RbLaIn2Br6 (R3)

RbLaIn2Br6 was derived from KYIn2Br6 (R3) by replacing Y by La, then replacing K by Rb.

Method
Our DFT code relaxed the cell in r2SCAN, with our DFT code's soft PAW datasets, plane waves to 500 eV, Gaussian smearing of 0.02 eV. That geometry also served for the hybrid HSE06 (our DFT code). A copy was also relaxed with PBEsol (our DFT code) and the machine-learned potential MACE-MPA-0.

Computing times, on virtual CPUs of a shared Intel Xeon server
Method | k-points | One run
r2SCAN (our DFT code) | 4×4×4 | 1.9 min on 2 CPUs
PBEsol (our DFT code) | 4×4×4 | 1.9 min on 1 CPU
TASK (GPAW) | 4×4×4 | not given
HSE06 (our DFT code) | 2×2×2 | 1.8 min on 1 CPU
HSE12 (our DFT code) | 2×2×2 | 2.2 min on 1 CPU
MACE-MPA-0 | n/a | under 1 s on 1 CPU
One run is the wall time to compute the 10-atom cell from scratch, at fixed geometry with those k-points, plus any analysis of its bands, orbitals and charges, which differs between methods.

The formation energy's elemental references include the Br2 molecule.

Structure
data_RbLaIn2Br6
_symmetry_space_group_name_H-M 'R3'
_symmetry_Int_Tables_number 146
_cell_length_a 8.344
_cell_length_b 8.344
_cell_length_c 20.625
_cell_angle_alpha 90
_cell_angle_beta 90
_cell_angle_gamma 120
loop_
_atom_site_label
_atom_site_fract_x
_atom_site_fract_y
_atom_site_fract_z
Rb1 0 0 0.0102
Br1 0.0051 0.3914 0.2326
Br2 0.0574 0.6528 0.0668
La1 0 0 0.4951
In1 0 0 0.2888
In2 0 0 0.7992

Rb has 6 Br at 3.37 to 3.47 Å; La has 6 Br at 2.94 to 2.98 Å; In has 6 Br at 3.21 to 3.45 Å.

Stability
At 0 K, r2SCAN finds no imaginary vibration at the zone centre.

Properties
Property | r2SCAN | HSE06 | PBEsol | MACE-MPA-0
Band gap (eV) | 3.12 | 3.97 | 2.55 | n/a
Formation energy (eV/atom) | −1.703 | n/a | −1.501 | −1.595
Volume per atom (Å³) | 41.45 | n/a | 39.82 | 44.01
Mean static permittivity | n/a | n/a | 10.9 | n/a
Bulk modulus (GPa) | n/a | n/a | 12 | 11
Harmonic-mean hole mass (m_e) | 1.38 | n/a | 1.03 | n/a

In r2SCAN the gap is nearly direct; the valence edge is mainly In s and Br p; the conduction edge is mainly La f.